Rb2CoGe2O6 (C2221)

The starting structure is that of K2ZnGe2O6 (C2221), with Zn replaced by Co, and K replaced by Rb.

Method
VASP relaxed the atoms and the lattice in PBE+U, with PBE PAW potentials (O, Co, Ge_d, Rb_sv), a 520 eV cutoff, Gaussian smearing of 0.05 eV, U = 3.32 eV on Co d and 4×4×2 k-points along the computed cell's own vectors. r2SCAN was run once at that geometry, with no U, from the same starting spins. The spins are collinear and spin–orbit coupling is left out, so no moment has an orbital part. An atom's moment is the part within a sphere round it, so the atoms' moments needn't add up to the cell's. In a test, such moments on V to Ni lay typically 0.2 to 0.4 μB from measured ordered moments. In a test, a search of spin orders like the one below ended with antiparallel spins for three in four known antiferromagnets, and with parallel ones for seven in eight ferromagnets.

Computing times, on virtual CPUs of a shared Intel Xeon server
Method | k-points | Work | Runs | Total CPU time
PBE+U (VASP) | 4×4×2 | 1 cell of 22 atoms, relaxed | 3 | 1.8 h
r2SCAN (VASP) | 4×4×2 | 1 cell of 22 atoms, fixed geometry | 1 | 74 min
A total includes any relaxation, mostly from another method's geometry, and further runs for band edges, spin states, other properties or references, whose cells and meshes can differ.

The PBE+U formation energy is against the pure elements, each relaxed by the same method but with no U on Co. It includes the fitted corrections of Wang et al. (2021) that the Materials Project uses: −0.687 eV for each O and −1.638 eV for each Co. In a test on known compounds, such values lay typically 0.05 eV per atom from measured enthalpies, and over 0.18 in one case of ten. It doesn't show whether the crystal is stable against other compounds.

Structure
The crystal is orthorhombic (C2221). Its 22-atom cell in JSON:
{"lattice_angstrom": [[3.3838, -5.0203, 0.0], [3.3838, 5.0203, 0.0], [0.0, 0.0, 11.0928]], "species": ["O", "O", "O", "O", "O", "O", "O", "O", "O", "O", "O", "O", "Co", "Co", "Ge", "Ge", "Ge", "Ge", "Rb", "Rb", "Rb", "Rb"], "fractional": [[0.62, 0.9892, 0.3272], [0.5484, 0.7105, 0.6266], [0.7105, 0.5484, 0.3734], [0.38, 0.0108, 0.8272], [0.9851, 0.9851, 0.5], [0.4516, 0.2895, 0.1266], [0.0653, 0.9347, 0.25], [0.2895, 0.4516, 0.8734], [0.0149, 0.0149, 0.0], [0.9347, 0.0653, 0.75], [0.0108, 0.38, 0.1728], [0.9892, 0.62, 0.6728], [0.6924, 0.3076, 0.25], [0.3076, 0.6924, 0.75], [0.8289, 0.8609, 0.3596], [0.1391, 0.1711, 0.1404], [0.1711, 0.1391, 0.8596], [0.8609, 0.8289, 0.6404], [0.7814, 0.4302, 0.9242], [0.5698, 0.2186, 0.5758], [0.2186, 0.5698, 0.4242], [0.4302, 0.7814, 0.0758]]}

Spin moments in μB, in the same order of atoms:
PBE+U: 0.04 0.05 0.05 0.04 0.01 0.05 0.00 0.05 0.01 0.00 0.04 0.04 2.69 2.69 0.01 0.01 0.01 0.01 0.00 0.00 0.00 0.00
r2SCAN: 0.05 0.06 0.06 0.05 0.01 0.06 0.00 0.06 0.01 0.00 0.05 0.05 2.64 2.64 0.01 0.01 0.01 0.01 0.00 0.00 0.00 0.00

Results
Property | Method and value
Net spin moment of the 22-atom cell | PBE+U gives 6.00 μB, r2SCAN gives 6.00 μB
Formation energy | PBE+U gives −2.022 eV/atom
Volume | PBE+U gives 17.13 Å³ per atom

In PBE+U the state given has parallel spins, and a gap at the computed k-points. Its spins started with sizes of 4 μB on Co. The crystal was first relaxed from a start with parallel spins, and one other pattern of signs was then tried at that geometry. The first state is the one given. The other had antiparallel spins that cancel, and lay within 1 meV per atom of Co of it, above or below. So small a difference leaves the true order open. The relaxation kept the symmetry of the atoms and their starting spins. Any distortions of under 0.02 Å were then averaged out.